Relaxed structures: Zn2SSe

One point defect at a time was put into Zn2SSe: S-on-Zn antisite (next to 1 S and 3 Se); Zn vacancy (next to 3 S and 1 Se); S interstitial. The perfect cell has 28 atoms. Its lattice was held, and the atoms relaxed.

A neutral S-on-Zn antisite (next to 1 S and 3 Se) in Zn2SSe (R3m), 28-atom cell, relaxed in PBEsol (VASP):
28
Lattice="-1.9436 5.6107 -6.3548 -5.8308 1.1221 6.3548 3.8872 4.4885 6.3548" pbc="T T T"
S -2.01 5.65 -3.672
Se -3.934 4.478 -0.789
Se -0.014 4.518 -0.801
Se -1.93 7.922 -0.8
Zn -1.976 3.313 0
Zn -3.809 6.713 0.07
Zn -0.028 6.77 0.065
S -7.121 6.317 0.295
S -2.004 3.401 2.352
S -3.929 6.768 2.379
S -0.065 6.781 2.365
Zn -3.96 2.274 2.988
Zn -3.942 9.041 2.959
Zn -0.077 2.307 3.122
Zn -5.86 5.623 3.094
Zn -1.99 5.636 3.078
Zn -0.088 8.998 3.133
Zn 1.841 5.673 3.173
Se -3.821 8.869 5.433
Se -3.809 2.222 5.476
Se -1.99 5.513 5.522
Se 2.039 5.591 5.533
Zn 0.078 4.588 6.366
Zn -1.917 7.74 6.434
Zn -3.972 4.488 6.46
S -0.041 4.525 8.698
S -2.022 7.869 8.732
S -3.962 4.532 8.75

A neutral S interstitial in Zn2SSe (R3m), 28-atom cell, relaxed in PBEsol (VASP):
29
Lattice="-1.9436 5.6107 -6.3548 -5.8308 1.1221 6.3548 3.8872 4.4885 6.3548" pbc="T T T"
S -2.042 5.749 -3.904
Se -3.933 4.386 -0.948
Se -0.022 4.545 -0.779
Se -2.037 7.895 -0.728
Zn -4.062 6.656 -0.228
Zn -1.975 3.452 0.114
Zn -0.061 6.787 0.071
Zn -0.047 0.132 0.16
S -4.267 5.971 1.965
S -1.868 3.551 2.427
S 0.21 6.796 2.354
S -2.979 7.454 2.557
Zn -0.045 9.022 3.015
Zn -3.832 2.52 3.097
Zn -0.03 2.342 3.21
Zn -6.136 5.566 3.194
Zn 2.001 5.607 3.177
Zn -1.602 5.716 3.292
Zn -3.862 9.411 3.3
Se -3.988 2.364 5.514
Se 1.886 5.672 5.608
Se -1.951 5.64 5.662
Se -3.939 9.116 5.678
Zn -2.002 7.911 6.438
Zn -3.91 4.544 6.485
Zn -0.028 4.522 6.551
S -3.919 4.53 8.796
S 0.066 4.76 8.829
S -1.99 7.85 8.751
